Relaxed structures: NaNbWO6

In NaNbWO6, one W atom in 4 was replaced by V or Mo. All runs used one cell of 36 atoms, in which the atoms and the lattice relaxed.

V substituting for W in NaNbWO6 (R3), 1 in 4, spin-polarized, relaxed in PBE (VASP):
{"group": "R3", "cell": {"a": 11.008, "c": 13.569}, "sites": [["Na", "3a", 0, 0, 0.7784], ["Na", "9b", 0.0133, 0.511, 0.7673], ["Nb", "3a", 0, 0, 0.5201], ["Nb", "9b", 0.0063, 0.5027, 0.5187], ["O", "9b", 0.0044, 0.2346, 0.746], ["O", "9b", 0.012, 0.2684, 0.2463], ["O", "9b", 0.0547, 0.1682, 0.4177], ["O", "9b", 0.0719, 0.6764, 0.4251], ["O", "9b", 0.0793, 0.9149, 0.9231], ["O", "9b", 0.097, 0.6693, 0.9282], ["O", "9b", 0.1613, 0.0766, 0.0856], ["O", "9b", 0.1696, 0.1059, 0.5878], ["V", "3a", 0, 0, 0.0278], ["W", "9b", 0.003, 0.4992, 0.015]]}

Mo substituting for W in NaNbWO6 (R3), 1 in 4, relaxed in PBE (VASP):
{"group": "R3", "cell": {"a": 11.001, "c": 13.65}, "sites": [["Mo", "3a", 0, 0, 0.0225], ["Na", "3a", 0, 0, 0.775], ["Na", "9b", 0.1674, 0.3357, 0.1066], ["Nb", "3a", 0, 0, 0.5192], ["Nb", "9b", 0.0042, 0.5029, 0.5207], ["O", "9b", 0.0017, 0.2694, 0.2551], ["O", "9b", 0.0052, 0.7708, 0.2522], ["O", "9b", 0.0591, 0.6677, 0.4167], ["O", "9b", 0.0604, 0.8977, 0.921], ["O", "9b", 0.0616, 0.169, 0.4181], ["O", "9b", 0.1098, 0.4397, 0.4189], ["O", "9b", 0.1625, 0.053, 0.085], ["O", "9b", 0.1705, 0.1019, 0.5868], ["W", "9b", 0.0002, 0.5004, 0.0162]]}
